Relaxed structures: FeTi2Si2

Films of FeTi2Si2 with (010) faces were cut to different thicknesses. Each has the bulk's composition, and bare surfaces. Indices refer to the conventional cell of the ordered crystal (C2/m). The in-plane lattice was held at the bulk's, and all atoms relaxed.

FeTi2Si2 (C2/m), relaxed in PBEsol:
{"group": "C2/m", "cell": {"a": 9.287, "b": 3.747, "c": 8.864, "beta": 117.73}, "sites": [["Fe", "4i", 0.22, 0.5, 0.3733], ["Si", "4i", 0.0215, 0.5, 0.8762], ["Si", "4i", 0.1456, 0.5, 0.5814], ["Ti", "4i", 0.006, 0, 0.3316], ["Ti", "4i", 0.1799, 0, 0.0985]]}

The (010) surface of FeTi2Si2 (C2/m), 3.7 Å film, relaxed in r2SCAN:
20
Lattice="8.9137 -0.0069 0 -4.3532 8.2396 0 0 0 14.8738" pbc="T T F"
Si 4.409 1.282 6.092
Si 0.151 6.951 6.092
Si 7.715 0.185 6.284
Si -3.155 8.048 6.284
Fe 2.244 1.915 6.709
Fe 2.317 6.317 6.709
Ti 3.687 4.019 6.907
Ti 0.873 4.214 6.907
Ti 6.516 2.541 6.975
Ti -1.956 5.692 6.975
Ti 0.221 1.572 7.899
Ti 4.34 6.661 7.899
Ti 3.05 0.094 7.967
Ti 1.51 8.138 7.967
Fe 4.493 2.197 8.165
Fe 0.067 6.035 8.165
Si -0.978 3.928 8.589
Si 5.538 4.304 8.589
Si 2.328 2.831 8.782
Si 2.233 5.401 8.782

The (010) surface of FeTi2Si2 (C2/m), 3.7 Å film, relaxed in PBEsol:
20
Lattice="8.8638 0.0003 0 -4.3222 8.2192 0 0 0 14.8738" pbc="T T F"
Si 4.408 1.266 6.103
Si 0.133 6.953 6.103
Si 7.653 0.195 6.262
Si -3.111 8.025 6.262
Fe 2.236 1.907 6.704
Fe 2.305 6.312 6.704
Ti 3.676 4.005 6.887
Ti 0.865 4.214 6.887
Ti 6.49 2.545 7.004
Ti -1.948 5.674 7.004
Ti 0.213 1.564 7.87
Ti 4.328 6.655 7.87
Ti 3.026 0.105 7.987
Ti 1.515 8.115 7.987
Fe 4.467 2.202 8.17
Fe 0.075 6.017 8.17
Si -0.95 3.915 8.612
Si 5.492 4.304 8.612
Si 2.294 2.844 8.77
Si 2.247 5.376 8.77

The (010) surface of FeTi2Si2 (C2/m), 5.6 Å film, spin-polarized, relaxed in r2SCAN:
30
Lattice="8.9137 -0.0069 0 -4.3532 8.2396 0 0 0 16.7475" pbc="T T F"
Si 4.506 1.214 6.246
Si 0.055 7.018 6.246
Fe 2.205 1.798 6.37
Fe 2.355 6.435 6.37
Si 7.77 0.252 6.529
Si -3.21 7.981 6.529
Ti 3.778 3.848 6.602
Ti 0.782 4.385 6.602
Ti 6.626 2.588 6.739
Ti -2.066 5.645 6.739
Ti 2.956 0.109 8.374
Ti 0.079 1.523 8.374
Fe 4.384 2.221 8.374
Si 2.151 2.902 8.374
Si -0.967 3.947 8.374
Si 5.528 4.286 8.374
Si 2.409 5.33 8.374
Fe 0.177 6.011 8.374
Ti 4.482 6.709 8.374
Ti 1.605 8.124 8.374
Ti 6.626 2.588 10.009
Ti -2.066 5.645 10.009
Ti 3.778 3.848 10.146
Ti 0.782 4.385 10.146
Si 7.77 0.252 10.218
Si -3.21 7.981 10.218
Fe 2.205 1.798 10.378
Fe 2.355 6.435 10.378
Si 4.506 1.214 10.501
Si 0.055 7.018 10.501

The (010) surface of FeTi2Si2 (C2/m), 5.6 Å film, spin-polarized, relaxed in PBEsol:
30
Lattice="8.8638 0.0003 0 -4.3222 8.2192 0 0 0 16.7475" pbc="T T F"
Si 4.428 1.219 6.294
Si 0.114 7 6.294
Fe 2.219 1.867 6.423
Fe 2.323 6.353 6.423
Si 7.686 0.174 6.544
Si -3.144 8.045 6.544
Ti 3.743 3.896 6.617
Ti 0.798 4.323 6.617
Ti 6.548 2.556 6.794
Ti -2.007 5.663 6.794
Ti 2.962 0.118 8.374
Ti 0.045 1.491 8.374
Fe 4.354 2.248 8.374
Si 2.128 2.879 8.374
Si -0.952 3.919 8.374
Si 5.493 4.3 8.374
Si 2.413 5.341 8.374
Fe 0.188 5.972 8.374
Ti 4.497 6.728 8.374
Ti 1.58 8.102 8.374
Ti 6.548 2.556 9.953
Ti -2.007 5.663 9.953
Ti 3.743 3.896 10.131
Ti 0.798 4.323 10.131
Si 7.686 0.174 10.203
Si -3.144 8.045 10.203
Fe 2.219 1.867 10.325
Fe 2.323 6.353 10.325
Si 4.428 1.219 10.454
Si 0.114 7 10.454

The (010) surface of FeTi2Si2 (C2/m), 7.5 Å film, spin-polarized, relaxed in PBEsol:
40
Lattice="8.8638 0.0003 0 -4.3222 8.2192 0 0 0 18.6213" pbc="T T F"
Si 4.277 1.188 6.069
Si 0.265 7.032 6.069
Si 7.701 0.106 6.489
Si -3.16 8.113 6.489
Fe 2.205 1.921 6.58
Fe 2.337 6.299 6.58
Ti 0.873 4.121 6.708
Ti 3.668 4.099 6.708
Ti 6.461 2.477 6.927
Ti -1.919 5.742 6.927
Fe 4.522 2.262 8.094
Fe 0.02 5.957 8.094
Ti 2.911 0.035 8.31
Ti 1.631 8.184 8.31
Ti 0.122 1.511 8.384
Ti 4.419 6.709 8.384
Si 2.283 2.873 8.55
Si -0.961 3.883 8.455
Si 5.503 4.336 8.455
Si 2.259 5.346 8.55
Si 4.42 1.237 10.072
Si 0.122 6.983 10.072
Si 7.664 0.227 10.166
Ti 6.58 2.599 10.237
Ti -2.039 5.62 10.237
Si -3.122 7.993 10.166
Ti 0.749 4.145 10.311
Ti 3.792 4.075 10.311
Fe 2.181 1.848 10.528
Fe 2.361 6.372 10.528
Ti 0.242 1.633 11.694
Ti 4.3 6.587 11.694
Ti 3.035 0.011 11.913
Ti 1.507 8.208 11.913
Fe 4.498 2.189 12.041
Fe 0.044 6.03 12.041
Si -0.999 4.004 12.132
Si 5.54 4.216 12.132
Si 2.426 2.922 12.552
Si 2.116 5.297 12.552
